Relaxed structures: BaPdZn2

Biaxial strain was applied to BaPdZn2 in the (0001) plane. Positive strain is tensile. Indices refer to the conventional cell of the ordered crystal (R-3m). The atoms and the rest of the lattice relaxed, so that the only stress is the imposed one.

BaPdZn2 (R-3m), relaxed in OFR2 (VASP):
{"group": "R-3m", "cell": {"a": 4.391, "c": 16.878}, "sites": [["Ba", "3a", 0, 0, 0], ["Pd", "3b", 0, 0, 0.5], ["Zn", "6c", 0, 0, 0.194]]}

BaPdZn2 (R-3m), relaxed in r2SCAN+SOC (our DFT code):
{"group": "R-3m", "cell": {"a": 4.419, "c": 17.102}, "sites": [["Ba", "3a", 0, 0, 0], ["Pd", "3b", 0, 0, 0.5], ["Zn", "6c", 0, 0, 0.1927]]}

BaPdZn2 (R-3m), relaxed in HSE12s+SOC (our DFT code):
{"group": "R-3m", "cell": {"a": 4.481, "c": 17.26}, "sites": [["Ba", "3a", 0, 0, 0], ["Pd", "3b", 0, 0, 0.5], ["Zn", "6c", 0, 0, 0.1928]]}

BaPdZn2 (R-3m), relaxed in optB88-vdW (SIESTA):
{"group": "R-3m", "cell": {"a": 4.457, "c": 16.88}, "sites": [["Ba", "3a", 0, 0, 0], ["Pd", "3b", 0, 0, 0.5], ["Zn", "6c", 0, 0, 0.1967]]}

BaPdZn2 (R-3m), +1.2% biaxial strain in the (0001) plane, relaxed in r2SCAN (our DFT code):
{"group": "R-3m", "cell": {"a": 4.473, "c": 16.989}, "sites": [["Ba", "3a", 0, 0, 0], ["Pd", "3b", 0, 0, 0.5], ["Zn", "6c", 0, 0, 0.1922]]}

BaPdZn2 (R-3m), +1.2% biaxial strain in the (0001) plane, relaxed in PBEsol (our DFT code):
{"group": "R-3m", "cell": {"a": 4.439, "c": 16.635}, "sites": [["Ba", "3a", 0, 0, 0], ["Pd", "3b", 0, 0, 0.5], ["Zn", "6c", 0, 0, 0.1934]]}

BaPdZn2 (R-3m), +1.2% biaxial strain in the (0001) plane, relaxed in LDA (GPAW):
{"group": "R-3m", "cell": {"a": 4.373, "c": 16.508}, "sites": [["Ba", "3a", 0, 0, 0], ["Pd", "3b", 0, 0, 0.5], ["Zn", "6c", 0, 0, 0.1933]]}

BaPdZn2 (R-3m), +1.2% biaxial strain in the (0001) plane, relaxed in OFR2 (VASP):
{"group": "R-3m", "cell": {"a": 4.443, "c": 16.746}, "sites": [["Ba", "3a", 0, 0, 0], ["Pd", "3b", 0, 0, 0.5], ["Zn", "6c", 0, 0, 0.1932]]}

BaPdZn2 (R-3m), +1.2% biaxial strain in the (0001) plane, relaxed in r2SCAN+SOC (our DFT code):
{"group": "R-3m", "cell": {"a": 4.472, "c": 16.977}, "sites": [["Ba", "3a", 0, 0, 0], ["Pd", "3b", 0, 0, 0.5], ["Zn", "6c", 0, 0, 0.1921]]}

BaPdZn2 (R-3m), +1.2% biaxial strain in the (0001) plane, relaxed in HSE06 (our DFT code):
{"group": "R-3m", "cell": {"a": 4.53, "c": 17.04}, "sites": [["Ba", "3a", 0, 0, 0], ["Pd", "3b", 0, 0, 0.5], ["Zn", "6c", 0, 0, 0.1923]]}

BaPdZn2 (R-3m), +1.2% biaxial strain in the (0001) plane, relaxed in HSE12s+SOC (our DFT code):
{"group": "R-3m", "cell": {"a": 4.534, "c": 17.124}, "sites": [["Ba", "3a", 0, 0, 0], ["Pd", "3b", 0, 0, 0.5], ["Zn", "6c", 0, 0, 0.1924]]}

BaPdZn2 (R-3m), +1.2% biaxial strain in the (0001) plane, relaxed in optB88-vdW (SIESTA):
{"group": "R-3m", "cell": {"a": 4.511, "c": 16.755}, "sites": [["Ba", "3a", 0, 0, 0], ["Pd", "3b", 0, 0, 0.5], ["Zn", "6c", 0, 0, 0.1959]]}

BaPdZn2 (R-3m), +2.4% biaxial strain in the (0001) plane, relaxed in r2SCAN (our DFT code):
{"group": "R-3m", "cell": {"a": 4.526, "c": 16.875}, "sites": [["Ba", "3a", 0, 0, 0], ["Pd", "3b", 0, 0, 0.5], ["Zn", "6c", 0, 0, 0.192]]}

BaPdZn2 (R-3m), +2.4% biaxial strain in the (0001) plane, relaxed in PBEsol (our DFT code):
{"group": "R-3m", "cell": {"a": 4.492, "c": 16.513}, "sites": [["Ba", "3a", 0, 0, 0], ["Pd", "3b", 0, 0, 0.5], ["Zn", "6c", 0, 0, 0.1932]]}

BaPdZn2 (R-3m), +2.4% biaxial strain in the (0001) plane, relaxed in LDA (GPAW):
{"group": "R-3m", "cell": {"a": 4.425, "c": 16.381}, "sites": [["Ba", "3a", 0, 0, 0], ["Pd", "3b", 0, 0, 0.5], ["Zn", "6c", 0, 0, 0.193]]}

BaPdZn2 (R-3m), +2.4% biaxial strain in the (0001) plane, relaxed in OFR2 (VASP):
{"group": "R-3m", "cell": {"a": 4.496, "c": 16.62}, "sites": [["Ba", "3a", 0, 0, 0], ["Pd", "3b", 0, 0, 0.5], ["Zn", "6c", 0, 0, 0.193]]}

BaPdZn2 (R-3m), +2.4% biaxial strain in the (0001) plane, relaxed in r2SCAN+SOC (our DFT code):
{"group": "R-3m", "cell": {"a": 4.525, "c": 16.859}, "sites": [["Ba", "3a", 0, 0, 0], ["Pd", "3b", 0, 0, 0.5], ["Zn", "6c", 0, 0, 0.1919]]}

BaPdZn2 (R-3m), +2.4% biaxial strain in the (0001) plane, relaxed in HSE06 (our DFT code):
{"group": "R-3m", "cell": {"a": 4.584, "c": 16.92}, "sites": [["Ba", "3a", 0, 0, 0], ["Pd", "3b", 0, 0, 0.5], ["Zn", "6c", 0, 0, 0.1923]]}

BaPdZn2 (R-3m), +2.4% biaxial strain in the (0001) plane, relaxed in HSE12s+SOC (our DFT code):
{"group": "R-3m", "cell": {"a": 4.588, "c": 17.001}, "sites": [["Ba", "3a", 0, 0, 0], ["Pd", "3b", 0, 0, 0.5], ["Zn", "6c", 0, 0, 0.1923]]}

BaPdZn2 (R-3m), +2.4% biaxial strain in the (0001) plane, relaxed in optB88-vdW (SIESTA):
{"group": "R-3m", "cell": {"a": 4.565, "c": 16.616}, "sites": [["Ba", "3a", 0, 0, 0], ["Pd", "3b", 0, 0, 0.5], ["Zn", "6c", 0, 0, 0.196]]}

BaPdZn2 (R-3m), +3.6% biaxial strain in the (0001) plane, relaxed in r2SCAN (our DFT code):
{"group": "R-3m", "cell": {"a": 4.579, "c": 16.752}, "sites": [["Ba", "3a", 0, 0, 0], ["Pd", "3b", 0, 0, 0.5], ["Zn", "6c", 0, 0, 0.1921]]}

BaPdZn2 (R-3m), +3.6% biaxial strain in the (0001) plane, relaxed in PBEsol (our DFT code):
{"group": "R-3m", "cell": {"a": 4.544, "c": 16.384}, "sites": [["Ba", "3a", 0, 0, 0], ["Pd", "3b", 0, 0, 0.5], ["Zn", "6c", 0, 0, 0.1932]]}

BaPdZn2 (R-3m), +3.6% biaxial strain in the (0001) plane, relaxed in LDA (GPAW):
{"group": "R-3m", "cell": {"a": 4.477, "c": 16.249}, "sites": [["Ba", "3a", 0, 0, 0], ["Pd", "3b", 0, 0, 0.5], ["Zn", "6c", 0, 0, 0.193]]}

BaPdZn2 (R-3m), +3.6% biaxial strain in the (0001) plane, relaxed in OFR2 (VASP):
{"group": "R-3m", "cell": {"a": 4.548, "c": 16.464}, "sites": [["Ba", "3a", 0, 0, 0], ["Pd", "3b", 0, 0, 0.5], ["Zn", "6c", 0, 0, 0.1932]]}

BaPdZn2 (R-3m), +3.6% biaxial strain in the (0001) plane, relaxed in r2SCAN+SOC (our DFT code):
{"group": "R-3m", "cell": {"a": 4.578, "c": 16.741}, "sites": [["Ba", "3a", 0, 0, 0], ["Pd", "3b", 0, 0, 0.5], ["Zn", "6c", 0, 0, 0.192]]}

BaPdZn2 (R-3m), +3.6% biaxial strain in the (0001) plane, relaxed in HSE06 (our DFT code):
{"group": "R-3m", "cell": {"a": 4.638, "c": 16.8}, "sites": [["Ba", "3a", 0, 0, 0], ["Pd", "3b", 0, 0, 0.5], ["Zn", "6c", 0, 0, 0.1926]]}

BaPdZn2 (R-3m), +3.6% biaxial strain in the (0001) plane, relaxed in HSE12s+SOC (our DFT code):
{"group": "R-3m", "cell": {"a": 4.641, "c": 16.878}, "sites": [["Ba", "3a", 0, 0, 0], ["Pd", "3b", 0, 0, 0.5], ["Zn", "6c", 0, 0, 0.1926]]}

BaPdZn2 (R-3m), +3.6% biaxial strain in the (0001) plane, relaxed in optB88-vdW (SIESTA):
{"group": "R-3m", "cell": {"a": 4.618, "c": 16.473}, "sites": [["Ba", "3a", 0, 0, 0], ["Pd", "3b", 0, 0, 0.5], ["Zn", "6c", 0, 0, 0.1963]]}

BaPdZn2 (R-3m), +3.6% biaxial strain in the (0001) plane, other dimensions held, relaxed in r2SCAN (our DFT code):
{"group": "R-3m", "cell": {"a": 4.579, "c": 17.107}, "sites": [["Ba", "3a", 0, 0, 0], ["Pd", "3b", 0, 0, 0.5], ["Zn", "6c", 0, 0, 0.1911]]}

BaPdZn2 (R-3m), +3.6% biaxial strain in the (0001) plane, other dimensions held, relaxed in PBEsol (our DFT code):
{"group": "R-3m", "cell": {"a": 4.544, "c": 16.761}, "sites": [["Ba", "3a", 0, 0, 0], ["Pd", "3b", 0, 0, 0.5], ["Zn", "6c", 0, 0, 0.1921]]}

BaPdZn2 (R-3m), +3.6% biaxial strain in the (0001) plane, other dimensions held, relaxed in LDA (GPAW):
{"group": "R-3m", "cell": {"a": 4.477, "c": 16.639}, "sites": [["Ba", "3a", 0, 0, 0], ["Pd", "3b", 0, 0, 0.5], ["Zn", "6c", 0, 0, 0.1917]]}

BaPdZn2 (R-3m), +3.6% biaxial strain in the (0001) plane, other dimensions held, relaxed in OFR2 (VASP):
{"group": "R-3m", "cell": {"a": 4.548, "c": 16.873}, "sites": [["Ba", "3a", 0, 0, 0], ["Pd", "3b", 0, 0, 0.5], ["Zn", "6c", 0, 0, 0.192]]}

BaPdZn2 (R-3m), +3.6% biaxial strain in the (0001) plane, other dimensions held, relaxed in r2SCAN+SOC (our DFT code):
{"group": "R-3m", "cell": {"a": 4.578, "c": 17.101}, "sites": [["Ba", "3a", 0, 0, 0], ["Pd", "3b", 0, 0, 0.5], ["Zn", "6c", 0, 0, 0.191]]}

BaPdZn2 (R-3m), +3.6% biaxial strain in the (0001) plane, other dimensions held, relaxed in HSE06 (our DFT code):
{"group": "R-3m", "cell": {"a": 4.638, "c": 17.168}, "sites": [["Ba", "3a", 0, 0, 0], ["Pd", "3b", 0, 0, 0.5], ["Zn", "6c", 0, 0, 0.1915]]}

BaPdZn2 (R-3m), +3.6% biaxial strain in the (0001) plane, other dimensions held, relaxed in HSE12s+SOC (our DFT code):
{"group": "R-3m", "cell": {"a": 4.641, "c": 17.264}, "sites": [["Ba", "3a", 0, 0, 0], ["Pd", "3b", 0, 0, 0.5], ["Zn", "6c", 0, 0, 0.1915]]}

BaPdZn2 (R-3m), +3.6% biaxial strain in the (0001) plane, other dimensions held, relaxed in optB88-vdW (SIESTA):
{"group": "R-3m", "cell": {"a": 4.618, "c": 16.878}, "sites": [["Ba", "3a", 0, 0, 0], ["Pd", "3b", 0, 0, 0.5], ["Zn", "6c", 0, 0, 0.1953]]}
